Relaxed structures: U2PdS4

One point defect at a time was put into U2PdS4: S vacancy (4-fold site); S-on-Pd antisite; H interstitial. The perfect cell has 28 atoms. In each cell the atoms and the lattice relaxed.

U2PdS4 (Fdd2), spin-polarized, relaxed in PBEsol:
{"group": "Fdd2", "cell": {"a": 10.379, "b": 13.039, "c": 8.041}, "sites": [["Pd", "8a", 0, 0, 0.9981], ["S", "16b", 0.0314, 0.3727, 0.9014], ["S", "16b", 0.0786, 0.3635, 0.3027], ["U", "16b", 0.052, 0.277, 0.6057]]}

A neutral S vacancy (4-fold site) in U2PdS4 (Fdd2), 28-atom cell, spin-polarized, relaxed in PBEsol:
27
Lattice="0.0531 -0.0231 8.0202 5.1641 -6.5226 0.0525 5.1918 6.5447 0.0157" pbc="T T T"
S 4.855 -1.677 0.823
S 5.505 1.637 0.815
U 7.234 -0.357 1.18
U 3.125 0.331 1.213
S 5.993 -4.738 1.614
S 4.392 4.788 1.69
Pd 2.615 3.265 2.021
S 8.095 1.627 2.799
S 2.206 -1.578 2.898
U 5.733 2.889 3.138
U 4.643 -2.924 3.205
S 6.976 -1.483 3.633
S 3.435 1.502 3.622
Pd 5.198 0.003 4.061
S 5.511 -4.967 4.812
U 2.197 -0.31 5.239
U 8.28 0.409 5.188
S 4.438 -1.801 5.638
S 6.002 1.858 5.599
Pd 2.577 -3.219 6.026
S 7.578 -1.649 6.788
S 2.997 1.583 6.867
U 5.772 -3.648 7.189
U 4.7 3.588 7.308
S 1.818 -1.504 7.632
S 8.625 1.487 7.621
Pd 10.387 -0.017 8.055

A neutral S-on-Pd antisite in U2PdS4 (Fdd2), 28-atom cell, spin-polarized, relaxed in PBEsol:
28
Lattice="0 0.0003 8.113 5.1801 -6.488 -0.0002 5.2027 6.5063 0.0003" pbc="T T T"
Pd 10.368 0.024 0.065
S 4.817 -1.641 0.871
S 5.535 1.67 0.871
U 7.236 -0.443 1.233
U 3.117 0.471 1.233
S 7.765 -3.23 1.265
S 5.894 -4.81 1.623
S 4.459 4.84 1.623
S 2.236 -1.558 2.849
S 8.117 1.587 2.849
U 4.587 -2.865 3.28
U 5.765 2.894 3.28
S 6.933 -1.43 3.71
S 3.42 1.46 3.71
Pd 5.176 0.015 4.13
S 5.495 -4.808 4.915
S 4.858 4.838 4.916
U 2.033 -0.354 5.254
U 8.32 0.383 5.254
S 4.354 -1.762 5.715
S 5.998 1.792 5.715
Pd 7.778 3.268 6.134
S 7.411 -1.515 6.851
S 2.942 1.544 6.85
U 5.753 -3.57 7.316
U 4.6 3.6 7.317
S 1.767 -1.464 7.698
S 8.586 1.493 7.698

A neutral H interstitial in U2PdS4 (Fdd2), 28-atom cell, spin-polarized, relaxed in PBEsol:
29
Lattice="0.0321 0.0294 8.0395 5.2005 -6.5186 -0.0031 5.1996 6.518 0.0438" pbc="T T T"
Pd 10.373 0.027 0.094
S 4.863 -1.617 0.842
H 3.308 2.566 0.769
S 5.569 1.684 0.88
U 3.123 0.435 1.143
U 7.26 -0.31 1.259
S 5.992 -4.719 1.626
S 4.401 4.875 1.708
Pd 7.787 -3.175 2.164
S 2.272 -1.555 2.824
S 8.109 1.642 2.899
U 4.64 -2.87 3.215
U 5.733 2.957 3.269
S 3.412 1.487 3.622
S 6.97 -1.469 3.686
Pd 5.202 0.037 4.106
S 5.509 -4.83 4.848
S 4.852 4.871 4.944
U 2.036 -0.335 5.206
U 8.327 0.383 5.268
S 4.367 -1.744 5.652
S 6.004 1.817 5.694
Pd 7.787 3.294 6.124
S 2.926 1.621 6.756
S 7.478 -1.554 6.934
U 5.737 -3.567 7.22
U 4.621 3.623 7.355
S 1.777 -1.433 7.652
S 8.624 1.529 7.691
